Relaxed structures: YB2

Biaxial strain was applied to YB2 in the (10-10) plane. Positive strain is tensile. The atoms and the rest of the lattice relaxed, so that the only stress is the imposed one.

YB2 (P6/mmm), -1.5% biaxial strain in the (10-10) plane, relaxed in PBEsol (our DFT code):
{"group": "Cmmm", "cell": {"a": 3.225, "b": 5.704, "c": 3.764}, "sites": [["B", "4j", 0, 0.3322, 0.5], ["Y", "2a", 0, 0, 0]]}

YB2 (P6/mmm), -1.5% biaxial strain in the (10-10) plane, relaxed in WC (Quantum ESPRESSO):
{"group": "Cmmm", "cell": {"a": 3.229, "b": 5.71, "c": 3.773}, "sites": [["B", "4j", 0, 0.3322, 0.5], ["Y", "2a", 0, 0, 0]]}

YB2 (P6/mmm), -1.5% biaxial strain in the (10-10) plane, relaxed in r2SCAN (our DFT code):
{"group": "Cmmm", "cell": {"a": 3.251, "b": 5.749, "c": 3.805}, "sites": [["B", "4j", 0, 0.3319, 0.5], ["Y", "2a", 0, 0, 0]]}

YB2 (P6/mmm), -0.75% biaxial strain in the (10-10) plane, relaxed in PBEsol (our DFT code):
{"group": "Cmmm", "cell": {"a": 3.25, "b": 5.687, "c": 3.793}, "sites": [["B", "4j", 0, 0.3328, 0.5], ["Y", "2a", 0, 0, 0]]}

YB2 (P6/mmm), -0.75% biaxial strain in the (10-10) plane, relaxed in WC (Quantum ESPRESSO):
{"group": "Cmmm", "cell": {"a": 3.253, "b": 5.693, "c": 3.801}, "sites": [["B", "4j", 0, 0.3328, 0.5], ["Y", "2a", 0, 0, 0]]}

YB2 (P6/mmm), -0.75% biaxial strain in the (10-10) plane, relaxed in r2SCAN (our DFT code):
{"group": "Cmmm", "cell": {"a": 3.276, "b": 5.732, "c": 3.834}, "sites": [["B", "4j", 0, 0.3326, 0.5], ["Y", "2a", 0, 0, 0]]}

YB2 (P6/mmm), +0.75% biaxial strain in the (10-10) plane, relaxed in PBEsol (our DFT code):
{"group": "Cmmm", "cell": {"a": 3.299, "b": 5.657, "c": 3.85}, "sites": [["B", "4j", 0, 0.3338, 0.5], ["Y", "2a", 0, 0, 0]]}

YB2 (P6/mmm), +0.75% biaxial strain in the (10-10) plane, relaxed in WC (Quantum ESPRESSO):
{"group": "Cmmm", "cell": {"a": 3.302, "b": 5.662, "c": 3.859}, "sites": [["B", "4j", 0, 0.3338, 0.5], ["Y", "2a", 0, 0, 0]]}

YB2 (P6/mmm), +0.75% biaxial strain in the (10-10) plane, relaxed in r2SCAN (our DFT code):
{"group": "Cmmm", "cell": {"a": 3.325, "b": 5.702, "c": 3.892}, "sites": [["B", "4j", 0, 0.334, 0.5], ["Y", "2a", 0, 0, 0]]}

YB2 (P6/mmm), +1.5% biaxial strain in the (10-10) plane, relaxed in PBEsol (our DFT code):
{"group": "Cmmm", "cell": {"a": 3.324, "b": 5.643, "c": 3.878}, "sites": [["B", "4j", 0, 0.3342, 0.5], ["Y", "2a", 0, 0, 0]]}

YB2 (P6/mmm), +1.5% biaxial strain in the (10-10) plane, relaxed in WC (Quantum ESPRESSO):
{"group": "Cmmm", "cell": {"a": 3.327, "b": 5.648, "c": 3.887}, "sites": [["B", "4j", 0, 0.3343, 0.5], ["Y", "2a", 0, 0, 0]]}

YB2 (P6/mmm), +1.5% biaxial strain in the (10-10) plane, relaxed in r2SCAN (our DFT code):
{"group": "Cmmm", "cell": {"a": 3.35, "b": 5.689, "c": 3.92}, "sites": [["B", "4j", 0, 0.3346, 0.5], ["Y", "2a", 0, 0, 0]]}

YB2 (P6/mmm), +1.5% biaxial strain in the (10-10) plane, other dimensions held, relaxed in PBEsol (our DFT code):
{"group": "Cmmm", "cell": {"a": 3.324, "b": 5.672, "c": 3.878}, "sites": [["B", "4j", 0, 0.3341, 0.5], ["Y", "2a", 0, 0, 0]]}

YB2 (P6/mmm), +1.5% biaxial strain in the (10-10) plane, other dimensions held, relaxed in WC (Quantum ESPRESSO):
{"group": "Cmmm", "cell": {"a": 3.327, "b": 5.677, "c": 3.887}, "sites": [["B", "4j", 0, 0.3341, 0.5], ["Y", "2a", 0, 0, 0]]}

YB2 (P6/mmm), +1.5% biaxial strain in the (10-10) plane, other dimensions held, relaxed in r2SCAN (our DFT code):
{"group": "Cmmm", "cell": {"a": 3.35, "b": 5.717, "c": 3.92}, "sites": [["B", "4j", 0, 0.3343, 0.5], ["Y", "2a", 0, 0, 0]]}
